Relaxed structures: CsKNa2Mg4P4

In CsKNa2Mg4P4, every Mg atom was replaced by Zn, Cd or Hg. Each began in the structure of CsKNa2Mg4P4, and the atoms and the lattice relaxed within its symmetry.

CsKNa2Mg4P4 (I4mm), relaxed in r2SCAN (VASP):
{"group": "I4mm", "cell": {"a": 6.166, "c": 16.169}, "sites": [["Cs", "2a", 0, 0, 0.0115], ["K", "2a", 0, 0, 0.4978], ["Mg", "8c", 0.2495, 0.2495, 0.8172], ["Na", "4b", 0, 0.5, 0.1721], ["P", "2a", 0, 0, 0.2283], ["P", "2a", 0, 0, 0.7212], ["P", "4b", 0, 0.5, 0.4017]]}

CsKNa2Mg4P4 (I4mm), relaxed in N12 (VASP):
{"group": "I4mm", "cell": {"a": 6.045, "c": 16.103}, "sites": [["Cs", "2a", 0, 0, 0.0089], ["K", "2a", 0, 0, 0.4942], ["Mg", "8c", 0.2492, 0.2492, 0.8171], ["Na", "4b", 0, 0.5, 0.1756], ["P", "2a", 0, 0, 0.2262], ["P", "2a", 0, 0, 0.7198], ["P", "4b", 0, 0.5, 0.4033]]}

CsKNa2Zn4P4 (I4mm), relaxed in PBEsol (VASP):
{"group": "I4mm", "cell": {"a": 5.738, "c": 16.387}, "sites": [["Cs", "2a", 0, 0, 0.0087], ["K", "2a", 0, 0, 0.4906], ["Na", "4b", 0, 0.5, 0.1789], ["P", "2a", 0, 0, 0.228], ["P", "2a", 0, 0, 0.7222], ["P", "4b", 0, 0.5, 0.4004], ["Zn", "8c", 0.2483, 0.2483, 0.8168]]}

CsKNa2Zn4P4 (I4mm), relaxed in N12 (VASP):
{"group": "I4mm", "cell": {"a": 5.7, "c": 16.596}, "sites": [["Cs", "2a", 0, 0, 0.0086], ["K", "2a", 0, 0, 0.4862], ["Na", "4b", 0, 0.5, 0.184], ["P", "2a", 0, 0, 0.2287], ["P", "2a", 0, 0, 0.7238], ["P", "4b", 0, 0.5, 0.3978], ["Zn", "8c", 0.2484, 0.2484, 0.8161]]}

CsKNa2Cd4P4 (I4mm), relaxed in PBEsol (VASP):
{"group": "I4mm", "cell": {"a": 6.14, "c": 16.238}, "sites": [["Cd", "8c", 0.2482, 0.2482, 0.8181], ["Cs", "2a", 0, 0, 0.0083], ["K", "2a", 0, 0, 0.4962], ["Na", "4b", 0, 0.5, 0.1707], ["P", "2a", 0, 0, 0.2194], ["P", "2a", 0, 0, 0.7112], ["P", "4b", 0, 0.5, 0.4134]]}

CsKNa2Cd4P4 (I4mm), relaxed in N12 (VASP):
{"group": "I4mm", "cell": {"a": 6.103, "c": 16.448}, "sites": [["Cd", "8c", 0.2485, 0.2485, 0.8173], ["Cs", "2a", 0, 0, 0.0079], ["K", "2a", 0, 0, 0.4936], ["Na", "4b", 0, 0.5, 0.1766], ["P", "2a", 0, 0, 0.2196], ["P", "2a", 0, 0, 0.7122], ["P", "4b", 0, 0.5, 0.41]]}

CsKNa2Hg4P4 (I4mm), unstable to distortion according to a learned potential, relaxed in PBEsol (VASP):
{"group": "I4mm", "cell": {"a": 6.231, "c": 16.122}, "sites": [["Cs", "2a", 0, 0, 0.0057], ["Hg", "8c", 0.2475, 0.2475, 0.8182], ["K", "2a", 0, 0, 0.4923], ["Na", "4b", 0, 0.5, 0.1746], ["P", "2a", 0, 0, 0.2185], ["P", "2a", 0, 0, 0.7081], ["P", "4b", 0, 0.5, 0.4145]]}

CsKNa2Hg4P4 (I4mm), unstable to distortion according to a learned potential, relaxed in N12 (VASP):
{"group": "I4mm", "cell": {"a": 6.218, "c": 16.325}, "sites": [["Cs", "2a", 0, 0, 0.0054], ["Hg", "8c", 0.2481, 0.2481, 0.8175], ["K", "2a", 0, 0, 0.4905], ["Na", "4b", 0, 0.5, 0.18], ["P", "2a", 0, 0, 0.2185], ["P", "2a", 0, 0, 0.7091], ["P", "4b", 0, 0.5, 0.411]]}

CsKNa2Cd4P4 (I4mm), held on the lattice of CsKNa2Mg4P4, relaxed in r2SCAN (VASP):
{"group": "I4mm", "cell": {"a": 6.166, "c": 16.162}, "sites": [["Cd", "8c", 0.2479, 0.2479, 0.8182], ["Cs", "2a", 0, 0, 0.0104], ["K", "2a", 0, 0, 0.4974], ["Na", "4b", 0, 0.5, 0.1687], ["P", "2a", 0, 0, 0.2199], ["P", "2a", 0, 0, 0.7094], ["P", "4b", 0, 0.5, 0.4141]]}

CsKNa2Cd4P4 (I4mm), held on the lattice of CsKNa2Mg4P4, relaxed in PBEsol (VASP):
{"group": "I4mm", "cell": {"a": 6.156, "c": 15.72}, "sites": [["Cd", "8c", 0.2479, 0.2479, 0.8188], ["Cs", "2a", 0, 0, 0.0088], ["K", "2a", 0, 0, 0.4977], ["Na", "4b", 0, 0.5, 0.1648], ["P", "2a", 0, 0, 0.2197], ["P", "2a", 0, 0, 0.7098], ["P", "4b", 0, 0.5, 0.4172]]}

CsKNa2Cd4P4 (I4mm), held on the lattice of CsKNa2Mg4P4, relaxed in N12 (VASP):
{"group": "I4mm", "cell": {"a": 6.045, "c": 16.11}, "sites": [["Cd", "8c", 0.2483, 0.2483, 0.8176], ["Cs", "2a", 0, 0, 0.0091], ["K", "2a", 0, 0, 0.496], ["Na", "4b", 0, 0.5, 0.1727], ["P", "2a", 0, 0, 0.2186], ["P", "2a", 0, 0, 0.7097], ["P", "4b", 0, 0.5, 0.413]]}
